Ga12TeSe5S4 (P2/m)

This crystal was built from In6Se3S2 (R-3m) by replacing In by Ga, then replacing 16.7% of the Se by Te in an ordered pattern.

Method
GPAW relaxed the cell in PBEsol, with GPAW's PBE PAW data sets, plane waves to 450 eV, Gaussian smearing of 0.1 eV. A copy was also relaxed with the machine-learned potential MACE-MPA-0.

Computing times, on virtual CPUs of a shared Intel Xeon server
Method | k-points | One run
PBEsol (GPAW) | 9×5×2 | 2.8 min on 8 CPUs
r2SCAN (VASP) | 9×5×2 | not given
MACE-MPA-0 | n/a | under 1 s on 1 CPU
One run is the wall time to compute the 22-atom cell from scratch, at fixed geometry with those k-points, plus any analysis of its bands, orbitals and charges, which differs between methods.

The formation energy's elemental references include the S8 molecule. The density of states is a broadened average over interpolated bands, and can be 20% or more from the value at the Fermi level itself.

Structure
The crystal is monoclinic (P2/m). Its primitive cell in POSCAR format:
Ga12TeSe5S4
1.0
1.8944 3.2812 0
5.6937 -3.2873 -0.0162
1.9359 -1.1177 -17.4541
S Te Se Ga
4 1 5 12
Direct
0 0.4544 0.6298
0.5 0.9562 0.6302
0 0.5456 0.3702
0.5 0.0438 0.3698
0 0 0
0.5 0.5 0
0.5 0.7725 0.1831
0 0.2762 0.1828
0.5 0.2275 0.8169
0 0.7238 0.8172
0.5 0.589 0.7173
0 0.0993 0.7197
0.5 0.411 0.2827
0 0.9007 0.2803
0.5 0.6847 0.4514
0 0.1791 0.4494
0.5 0.3153 0.5486
0 0.8209 0.5506
0 0.3727 0.9042
0.5 0.8579 0.9007
0 0.6273 0.0958
0.5 0.1421 0.0993

Stability
At 0 K, MACE-MPA-0 finds no imaginary vibration in a supercell of 44 atoms. Its PBEsol energy of mixing from Ga6Se3S2 and Ga6Te3S2 in the R-3m structure is +3 meV/atom.

Properties
Property | Method and value
Formation energy (eV/atom) | PBEsol gives −0.377, MACE-MPA-0 gives −0.341
Volume per atom (Å³) | PBEsol gives 19.76, MACE-MPA-0 gives 21.57
Bulk modulus (GPa) | MACE-MPA-0 gives 41
Density of states within 0.4 eV of E_F (states/eV per atom) | PBEsol gives 0.32

It has no band gap in PBEsol, and the states at the Fermi level are mainly Ga s and Se p.